Relaxed structures: CoFe

In CoFe, one Fe atom in 16 was replaced by Cu, Zn or Os. All runs used one cell of 32 atoms, in which the atoms and the lattice relaxed.

Cu substituting for Fe in CoFe (Pm-3m), 1 in 16, spin-polarized, relaxed in r2SCAN:
{"group": "Fm-3m", "cell": {"a": 11.331}, "sites": [["Co", "32f", 0.1244, 0.1244, 0.3756], ["Co", "32f", 0.1272, 0.1272, 0.1272], ["Cu", "4a", 0, 0, 0], ["Fe", "4b", 0, 0, 0.5], ["Fe", "8c", 0.25, 0.25, 0.25], ["Fe", "24d", 0, 0.25, 0.25], ["Fe", "24e", 0, 0, 0.2467]]}

Cu substituting for Fe in CoFe (Pm-3m), 1 in 16, spin-polarized, relaxed in PBEsol:
{"group": "Fm-3m", "cell": {"a": 11.2}, "sites": [["Co", "32f", 0.1245, 0.1245, 0.3755], ["Co", "32f", 0.1269, 0.1269, 0.1269], ["Cu", "4a", 0, 0, 0], ["Fe", "4b", 0, 0, 0.5], ["Fe", "8c", 0.25, 0.25, 0.25], ["Fe", "24d", 0, 0.25, 0.25], ["Fe", "24e", 0, 0, 0.2473]]}

Cu substituting for Fe in CoFe (Pm-3m), 1 in 16, spin-polarized, relaxed in r2SCAN+rVV10:
{"group": "Fm-3m", "cell": {"a": 11.293}, "sites": [["Co", "32f", 0.1244, 0.1244, 0.3756], ["Co", "32f", 0.1272, 0.1272, 0.1272], ["Cu", "4a", 0, 0, 0], ["Fe", "4b", 0, 0, 0.5], ["Fe", "8c", 0.25, 0.25, 0.25], ["Fe", "24d", 0, 0.25, 0.25], ["Fe", "24e", 0, 0, 0.2467]]}

Zn substituting for Fe in CoFe (Pm-3m), 1 in 16, spin-polarized, relaxed in r2SCAN:
{"group": "Fm-3m", "cell": {"a": 11.352}, "sites": [["Co", "32f", 0.1246, 0.1246, 0.3754], ["Co", "32f", 0.1271, 0.1271, 0.1271], ["Fe", "4b", 0, 0, 0.5], ["Fe", "8c", 0.25, 0.25, 0.25], ["Fe", "24d", 0, 0.25, 0.25], ["Fe", "24e", 0, 0, 0.2482], ["Zn", "4a", 0, 0, 0]]}

Zn substituting for Fe in CoFe (Pm-3m), 1 in 16, spin-polarized, relaxed in PBEsol:
{"group": "Fm-3m", "cell": {"a": 11.215}, "sites": [["Co", "32f", 0.1246, 0.1246, 0.3754], ["Co", "32f", 0.1269, 0.1269, 0.1269], ["Fe", "4b", 0, 0, 0.5], ["Fe", "8c", 0.25, 0.25, 0.25], ["Fe", "24d", 0, 0.25, 0.25], ["Fe", "24e", 0, 0, 0.2489], ["Zn", "4a", 0, 0, 0]]}

Zn substituting for Fe in CoFe (Pm-3m), 1 in 16, spin-polarized, relaxed in r2SCAN+rVV10:
{"group": "Fm-3m", "cell": {"a": 11.313}, "sites": [["Co", "32f", 0.1246, 0.1246, 0.3754], ["Co", "32f", 0.1271, 0.1271, 0.1271], ["Fe", "4b", 0, 0, 0.5], ["Fe", "8c", 0.25, 0.25, 0.25], ["Fe", "24d", 0, 0.25, 0.25], ["Fe", "24e", 0, 0, 0.2482], ["Zn", "4a", 0, 0, 0]]}

Os substituting for Fe in CoFe (Pm-3m), 1 in 16, spin-polarized, relaxed in r2SCAN:
{"group": "Fm-3m", "cell": {"a": 11.395}, "sites": [["Co", "32f", 0.1248, 0.1248, 0.3752], ["Co", "32f", 0.1267, 0.1267, 0.1267], ["Fe", "4b", 0, 0, 0.5], ["Fe", "8c", 0.25, 0.25, 0.25], ["Fe", "24d", 0, 0.25, 0.25], ["Fe", "24e", 0, 0, 0.2506], ["Os", "4a", 0, 0, 0]]}

Os substituting for Fe in CoFe (Pm-3m), 1 in 16, spin-polarized, relaxed in PBEsol:
{"group": "Fm-3m", "cell": {"a": 11.243}, "sites": [["Co", "32f", 0.1246, 0.1246, 0.3754], ["Co", "32f", 0.128, 0.128, 0.128], ["Fe", "4b", 0, 0, 0.5], ["Fe", "8c", 0.25, 0.25, 0.25], ["Fe", "24d", 0, 0.25, 0.25], ["Fe", "24e", 0, 0, 0.2483], ["Os", "4a", 0, 0, 0]]}

Os substituting for Fe in CoFe (Pm-3m), 1 in 16, spin-polarized, relaxed in r2SCAN+rVV10:
{"group": "Fm-3m", "cell": {"a": 11.356}, "sites": [["Co", "32f", 0.1248, 0.1248, 0.3752], ["Co", "32f", 0.1268, 0.1268, 0.1268], ["Fe", "4b", 0, 0, 0.5], ["Fe", "8c", 0.25, 0.25, 0.25], ["Fe", "24d", 0, 0.25, 0.25], ["Fe", "24e", 0, 0, 0.2505], ["Os", "4a", 0, 0, 0]]}
